Relaxed structures: Tl2CuAsO4

In Tl2CuAsO4, one As atom in 4 was replaced by Si, P or Sb. All runs used one cell of 32 atoms, in which the atoms and the lattice relaxed.

Tl2CuAsO4 (P21), relaxed in HSE06:
{"group": "P2_1", "cell": {"a": 6.645, "b": 5.43, "c": 8.982, "beta": 102.25}, "sites": [["As", "2a", 0.2104, 0.0016, 0.7779], ["Cu", "2a", 0.3941, 0.3815, 0.9886], ["O", "2a", 0.068, 0.889, 0.8966], ["O", "2a", 0.107, 0.9325, 0.5957], ["O", "2a", 0.2227, 0.317, 0.7995], ["O", "2a", 0.4549, 0.8924, 0.8154], ["Tl", "2a", 0.1583, 0.0111, 0.1757], ["Tl", "2a", 0.2684, 0.5269, 0.5275]]}

Si substituting for As in Tl2CuAsO4 (P21), 1 in 4, spin-polarized, relaxed in HSE06:
32
Lattice="6.8446 5.0084 -0.3836 7.1441 -5.372 -0.2768 -4.8912 0.2288 -8.6662" pbc="T T T"
Cu 6.016 2.251 -8.759
Cu -0.755 2.116 -8.718
O 5.871 -0.848 -8.258
O 8.631 -0.548 -8.246
O 1.791 -0.409 -7.922
O -0.928 -0.846 -7.687
Tl 2.758 2.67 -7.553
Tl 3.085 -2.55 -7.383
As 7.211 -0.199 -7.417
O 7.057 1.516 -7.375
O 0.126 1.642 -7.138
As 0.431 -0.04 -7.016
O 7.26 -0.727 -5.83
O 0.554 -0.445 -5.402
Tl 6.345 -2.9 -4.983
Tl 6.213 2.417 -4.953
Tl 9.545 -0.025 -4.619
Tl 2.785 0.082 -4.122
O 8.288 1.842 -3.782
O 1.394 2.166 -3.531
As 8.96 -2.734 -2.251
Si 8.528 2.426 -2.299
O 8.949 -1.025 -2.182
O 1.866 -0.941 -1.957
Tl 6.275 -0.052 -1.807
O 9.945 1.768 -1.691
O 3.391 2.074 -1.723
Tl -0.567 -0.098 -1.466
O 7.311 2.063 -1.288
O 7.865 -3.319 -1.116
Cu 10.09 0.023 -0.982
Cu 2.987 -0.487 -0.526

Si substituting for As in Tl2CuAsO4 (P21), 1 in 4, spin-polarized, relaxed in PBEsol:
32
Lattice="6.3321 4.9506 -0.1258 6.5143 -5.1704 0.0353 -4.8366 0.2153 -8.5701" pbc="T T T"
Cu -1.095 2.16 -8.391
Cu 5.238 2.347 -8.284
O 5.007 -0.781 -7.74
O 7.778 -0.422 -7.584
O 1.37 -0.334 -7.518
O -1.397 -0.76 -7.282
Tl 2.379 2.488 -7.204
Tl 2.601 -2.583 -7.011
As 6.305 -0.084 -6.81
O 6.15 1.654 -6.799
O -0.313 1.752 -6.755
As -0.005 0.046 -6.613
O 6.29 -0.55 -5.191
O 0.099 -0.325 -4.974
Tl 5.438 -2.741 -4.251
Tl 8.777 -0.078 -4.309
Tl 5.418 2.342 -4.341
Tl 2.536 -0.033 -4.143
O 7.729 1.989 -3.556
O 1.322 2.176 -3.561
Si 7.916 2.485 -2.026
As 8.15 -2.566 -1.917
O 1.766 -0.804 -1.877
O 8.169 -0.833 -1.846
O 3.211 2.046 -1.569
Tl 5.633 4.756 -1.575
Tl 5.586 -0.054 -1.468
O 9.352 1.849 -1.414
O 6.669 2.09 -1.051
O 6.946 -3.118 -0.858
Cu 9.369 0.113 -0.648
Cu 2.78 -0.422 -0.366

Si substituting for As in Tl2CuAsO4 (P21), 1 in 4, spin-polarized, relaxed in r2SCAN:
32
Lattice="6.42 4.9645 -0.1583 6.6227 -5.2089 0.0063 -4.8698 0.2283 -8.5897" pbc="T T T"
Cu -1.035 2.146 -8.468
Cu 5.354 2.344 -8.335
O 5.121 -0.76 -7.781
O 7.878 -0.447 -7.678
O 1.41 -0.352 -7.586
O -1.328 -0.766 -7.338
Tl 2.414 2.535 -7.236
Tl 2.687 -2.558 -7.048
As 6.434 -0.096 -6.882
O 6.289 1.63 -6.871
O -0.253 1.728 -6.826
As 0.052 0.035 -6.677
O 6.444 -0.577 -5.278
O 0.17 -0.334 -5.05
Tl 5.527 2.372 -4.423
Tl 5.581 -2.767 -4.338
Tl 8.916 -0.056 -4.343
Tl 2.58 -0.034 -4.128
O 7.817 1.97 -3.564
O 1.335 2.179 -3.551
As 8.306 -2.591 -1.957
Si 8.007 2.477 -2.046
O 8.315 -0.872 -1.881
O 1.751 -0.835 -1.868
O 3.254 2.067 -1.613
Tl 5.728 4.814 -1.627
Tl 5.698 -0.065 -1.538
O 9.433 1.85 -1.426
O 6.775 2.069 -1.071
O 7.14 -3.154 -0.878
Cu 9.473 0.112 -0.66
Cu 2.772 -0.408 -0.361

P substituting for As in Tl2CuAsO4 (P21), 1 in 4, relaxed in PBEsol:
32
Lattice="6.2125 5.3617 0.1965 6.1973 -5.3446 0.2077 -5.0078 0.0015 -8.3639" pbc="T T T"
Cu -2.436 -0.793 -8.251
Cu 3.773 -0.747 -8.041
O 0.914 -0.516 -6.988
Tl 1.998 -2.882 -6.836
O 7.124 -0.524 -6.803
Tl 2.043 2.485 -6.793
O -0.619 1.77 -6.614
O -1.907 -0.714 -6.516
O 5.595 1.765 -6.474
O 4.312 -0.719 -6.305
As -0.435 0.095 -6.153
As 5.784 0.105 -5.97
O -0.231 0.07 -4.476
O 5.997 0.118 -4.293
Tl 2.358 -0.039 -4.085
Tl 8.575 0.131 -3.85
Tl 5.059 -2.64 -3.828
Tl 5.087 2.704 -3.807
O 1.459 2.766 -3.714
O 1.442 -2.574 -3.512
As 7.836 -2.576 -1.829
P 7.825 2.8 -1.785
O 2.918 -3.352 -1.637
O 3.094 1.938 -1.648
O 1.812 -1.046 -1.54
O 8.023 -0.91 -1.338
Tl 5.409 -0.123 -1.175
Tl 5.387 5.137 -1.184
O 6.586 2.239 -1.055
O 6.476 -3.194 -1.017
Cu 3.613 1.931 0.097
Cu 9.771 1.924 0.263

P substituting for As in Tl2CuAsO4 (P21), 1 in 4, relaxed in r2SCAN:
32
Lattice="6.2924 5.2466 0.1006 6.2795 -5.2328 0.1075 -4.9342 -0.0011 -8.5744" pbc="T T T"
Cu -1.191 2.015 -8.447
Cu 5.035 1.993 -8.408
O 0.95 -0.527 -7.444
O 7.246 -0.552 -7.347
Tl 2.194 -2.767 -7.03
Tl 2.239 2.465 -7.02
O -1.836 -0.613 -6.847
O -0.424 1.762 -6.777
O 5.869 1.762 -6.768
O 4.473 -0.624 -6.732
As -0.312 0.055 -6.486
As 5.995 0.072 -6.404
O -0.038 -0.178 -4.846
O 6.275 -0.093 -4.755
Tl 5.24 -2.544 -4.171
Tl 2.428 -0.044 -4.177
Tl 5.22 2.649 -4.144
Tl 8.74 0.153 -4.012
O 1.423 2.455 -3.643
O 1.374 -2.714 -3.464
As 7.955 -2.572 -1.889
P 7.92 2.704 -1.862
O 1.763 -0.994 -1.665
O 2.988 -3.214 -1.63
O 8.063 -0.872 -1.562
O 3.193 1.981 -1.617
Tl 5.455 -0.077 -1.375
Tl 5.441 5.074 -1.376
O 6.766 2.151 -1.013
O 6.693 -3.182 -0.95
Cu 2.532 -0.664 -0.007
Cu 8.827 -0.618 0.108

Sb substituting for As in Tl2CuAsO4 (P21), 1 in 4, relaxed in HSE06:
32
Lattice="6.6728 5.4612 -0.1456 6.7052 -5.4985 -0.1587 -4.8851 0.0054 -8.7542" pbc="T T T"
Cu -0.867 2.077 -8.753
Cu -0.646 -3.375 -8.724
O 7.778 -0.692 -8.172
O 1.102 -0.666 -7.951
O 5.082 -0.556 -7.361
Tl 2.58 -2.639 -7.328
Tl 2.477 2.784 -7.334
O -1.605 -0.588 -7.217
O 6.718 1.663 -7.19
As 6.674 -0.058 -7.075
O -0.059 1.698 -7.115
As -0.042 -0.013 -6.902
O 7.047 -0.508 -5.5
O 0.324 -0.369 -5.305
Tl 5.894 2.811 -4.87
Tl 5.821 -2.644 -4.833
Tl 9.291 -0.02 -4.488
Tl 2.594 0.282 -4.221
O 8.153 2.197 -3.901
O 1.373 2.402 -3.55
Sb 8.579 2.696 -2.155
As 8.472 -2.714 -2.12
O 8.5 -0.998 -1.955
O 1.844 -0.862 -1.848
Tl 5.948 -5.37 -1.723
O 3.693 -3.268 -1.71
O 3.338 2.209 -1.695
Tl 5.913 0.013 -1.628
O 7.344 -3.333 -1.038
O 7.344 1.982 -0.945
Cu 9.306 -0.637 -0.312
Cu 2.626 -0.566 -0.18

Sb substituting for As in Tl2CuAsO4 (P21), 1 in 4, relaxed in PBEsol:
32
Lattice="6.1936 5.2147 0.1371 6.2109 -5.2345 0.1251 -4.9027 -0.0013 -8.7461" pbc="T T T"
Cu -1.16 2.014 -8.647
Cu 5.118 2.008 -8.442
O 0.902 -0.594 -7.541
O 7.1 -0.568 -7.403
Tl 2.226 -2.794 -7.117
Tl 2.149 2.422 -7.116
O -1.914 -0.612 -7.019
O -0.463 1.764 -6.954
O 4.267 -0.613 -6.881
O 5.732 1.749 -6.722
As -0.373 0.049 -6.628
As 5.811 0.019 -6.468
O -0.138 -0.135 -4.96
O 6.038 -0.244 -4.813
Tl 8.529 -0.117 -4.282
Tl 2.347 0.119 -4.285
Tl 5.097 -2.647 -4.191
Tl 5.121 2.628 -4.249
O 1.384 -2.898 -3.84
O 1.362 2.469 -3.628
Sb 7.887 2.59 -1.868
As 7.872 -2.535 -1.849
O 1.768 -0.711 -1.713
O 3.464 -3.226 -1.612
O 7.978 -0.807 -1.578
O 3.22 2.054 -1.646
Tl 5.287 -0.258 -1.288
Tl 5.314 5.051 -1.296
O 6.621 -3.136 -0.877
O 6.483 1.957 -0.774
Cu 2.495 -0.539 -0.03
Cu 8.701 -0.586 0.107

Sb substituting for As in Tl2CuAsO4 (P21), 1 in 4, relaxed in r2SCAN:
32
Lattice="6.2888 5.2351 0.0609 6.311 -5.2607 0.0616 -4.8807 0.0117 -8.7771" pbc="T T T"
Cu -1.077 2.041 -8.699
Cu -0.948 -3.185 -8.622
O 0.927 -0.616 -7.686
O 7.228 -0.589 -7.64
Tl 2.32 -2.742 -7.176
Tl 2.232 2.501 -7.168
O -1.842 -0.585 -7.09
O 4.445 -0.579 -7.023
O -0.359 1.743 -7.012
O 5.956 1.727 -6.842
As -0.293 0.034 -6.723
As 6.003 0.002 -6.644
O -0.012 -0.198 -5.08
O 6.28 -0.325 -5.019
Tl 5.243 -2.645 -4.358
Tl 5.282 2.64 -4.407
Tl 8.714 -0.105 -4.346
Tl 2.425 0.146 -4.286
O 7.696 2.256 -3.744
O 1.368 2.433 -3.617
As 7.995 -2.555 -1.923
Sb 8.034 2.6 -1.935
O 1.774 -0.726 -1.756
O 8.078 -0.835 -1.685
O 3.24 2.09 -1.661
O 3.521 -3.186 -1.621
Tl 5.396 -0.194 -1.41
Tl 5.413 5.144 -1.45
O 6.778 -3.156 -0.926
O 6.684 1.944 -0.807
Cu 2.494 -0.507 -0.062
Cu 8.8 -0.572 0.005
